Crystal record: Ni15Sn4Sb (P4/mmm)

The starting structure is a calculated one from the Alexandria database (agm006029419).

Method
The geometry is from r2SCAN (our DFT code, 500 eV cutoff) under symmetry constraints. Values from PBEsol (our DFT code), the machine-learned potential PET-OMat-S and the hybrid HSE06 (our DFT code) follow a separate relaxation.

Computing times, on virtual CPUs of a shared AMD EPYC server
Method | k-points | One run
r2SCAN (our DFT code) | 8×8×2 | 82 s on 2 CPUs
r2SCAN (VASP) | 8×8×2 | not given
PBEsol (our DFT code) | 8×8×2 | 80 s on 2 CPUs
MS0 (VASP) | 8×8×2 | not given
r2SCAN (our DFT code, second run) | 8×8×2 | 90 s on 4 CPUs
HSE06 (our DFT code) | 8×8×2 | 1.7 min on 12 CPUs
PET-OMat-S | n/a | under 1 s on 1 CPU
One run is the wall time to compute the 20-atom cell from scratch, at fixed geometry with those k-points, plus any analysis of its bands, orbitals and charges, which differs between methods.

The properties listed below are for a state with no moment on Ni. HSE06 tends to make a metal's bands too wide and its moments too large, so a GGA is often nearer to measurement. The density of states is a broadened average over interpolated bands, and can be 20% or more from the value at the Fermi level itself. The k-mesh alone can make changes of about 3% in the density of states, so its trend here is hardly resolved. A review of the runs doubts the density of states, as the average over energy may be far from the value at the Fermi level itself, and can even change the other way.

Structure
The crystal is tetragonal, P4/mmm (No. 123), with a = 3.688 Å, c = 18.435 Å. Its sites are Ni 1a (0, 0, 0), 2e (0, 1/2, 1/2), 2g (0, 0, 0.1985), 2g (0, 0, 0.3996), 4i (0, 1/2, 0.0991), 4i (0, 1/2, 0.2998); Sn 2h (1/2, 1/2, 0.2009), 2h (1/2, 1/2, 0.4002); Sb 1c (1/2, 1/2, 0).

Stability
At 0 K, PBEsol finds no imaginary vibration at the zone centre.

Properties
Formation energy (eV/atom): r2SCAN gives −0.128, PBEsol gives −0.221, PET-OMat-S gives −0.178, HSE06 gives −0.170
Bulk modulus (GPa): PBEsol gives 192, PET-OMat-S gives 164
Density of states within 0.4 eV of E_F (states/eV per atom): r2SCAN gives 0.64, PBEsol gives 0.65, HSE06 gives 0.30
Shear modulus (GPa): PBEsol gives 90, PET-OMat-S gives 74